Computed properties of ErCuNiSi2 (I-4m2)

This crystal was built from ErRuNiSi2 (I-4m2; itself made from ErCo2Si2 by substitution) by replacing Ru by Cu.

Method
We optimised the atoms and lattice with plane-wave PBE in VASP, keeping the symmetry. For comparison we relaxed it with the machine-learned potential MACE-MPA-0.

Computing times, on virtual CPUs of a shared server
Method | k-points | One run
PBE (VASP) | 9×9×9 | 1.9 min on 8 CPUs
MACE-MPA-0 | n/a | under 1 s on 1 CPU
One run is the wall time to compute the 5-atom cell from scratch, at fixed geometry with those k-points, plus any analysis of its bands, orbitals and charges, which differs between methods.

The density of states is a broadened average over interpolated bands, and can be 20% or more from the value at the Fermi level itself. PBE: Without U the 4f levels lie too near the Fermi level. The spins were started parallel, and another order may lie lower.

Structure
data_ErCuNiSi2
_symmetry_space_group_name_H-M 'I-4m2'
_symmetry_Int_Tables_number 119
_cell_length_a 3.975
_cell_length_b 3.975
_cell_length_c 9.745
_cell_angle_alpha 90
_cell_angle_beta 90
_cell_angle_gamma 90
loop_
_atom_site_label
_atom_site_fract_x
_atom_site_fract_y
_atom_site_fract_z
Si1 0 0 0.3781
Ni1 0 0.5 0.25
Cu1 0.5 0 0.25
Er1 0 0 0

Properties
Property | Method and value
Formation energy (eV/atom) | PBE gives −0.678, MACE-MPA-0 gives −0.723
Spin moment per atom (μB) | PBE gives 0.52
Volume per atom (Å³) | PBE gives 15.40, MACE-MPA-0 gives 15.32
Bulk modulus (GPa) | MACE-MPA-0 gives 124
Density of states at E_F (states/eV per atom) | PBE gives 1.11

It has no band gap in PBE, and the states at the Fermi level are mainly Er f.

Stability
At 0 K, MACE-MPA-0 finds no imaginary vibration in a supercell of 40 atoms.